Computed properties of RuNi2Si6 (Immm)

The starting structure is that of NiSi2 (Fm-3m), with 1/3 of the Ni replaced by Ru in one ordered arrangement.

How was it computed?
We optimised the atoms and lattice with plane-wave PBE, keeping the symmetry. For comparison we relaxed it with the machine-learned potential PET-OMat-S.

Computing times, on virtual CPUs of a shared Intel Xeon (Granite Rapids) server
Method | k-points | One run
PBE | 8×8×8 | 99 s on 1 CPU
r2SCAN | 8×8×8 | 2.7 min on 1 CPU
PET-OMat-S | n/a | under 1 s on 1 CPU
One run is the wall time to compute the 9-atom cell from scratch, at fixed geometry with those k-points, plus any analysis of its bands, orbitals and charges, which differs between methods.

The density of states is a broadened average over interpolated bands, and can be 20% or more from the value at the Fermi level itself. The properties listed below are for a state with no moment on Ni.

Where are the atoms?
The crystal is orthorhombic (Immm). Its primitive cell in POSCAR format:
RuNi2Si6
1.0
-3.8462 0 0
0 5.5782 0
1.9231 -2.7891 -5.847
Si Ni Ru
6 2 1
Direct
0.3302 0.5868 0.6603
0.3302 0.0736 0.6603
0.6698 0.9264 0.3397
0.6698 0.4132 0.3397
0 0.2306 0
0 0.7694 0
0.8301 0.8301 0.6602
0.1699 0.1699 0.3398
0.5 0.5 0

What does the calculation predict?
Property | Method and value
Formation energy (eV/atom) | PBE gives −0.383, PET-OMat-S gives −0.372
Volume per atom (Å³) | PBE gives 13.94, PET-OMat-S gives 13.91
Bulk modulus (GPa) | PBE gives 154, PET-OMat-S gives 159
Density of states at E_F (states/eV per atom) | PBE gives 0.24
Shear modulus (GPa) | PBE gives 53, PET-OMat-S gives 45
Highest phonon at Γ (cm⁻¹) | PBE gives 377, PET-OMat-S gives 374

It has no band gap in PBE.

What is known of its stability?
At 0 K, PBE finds no imaginary vibration at the zone centre.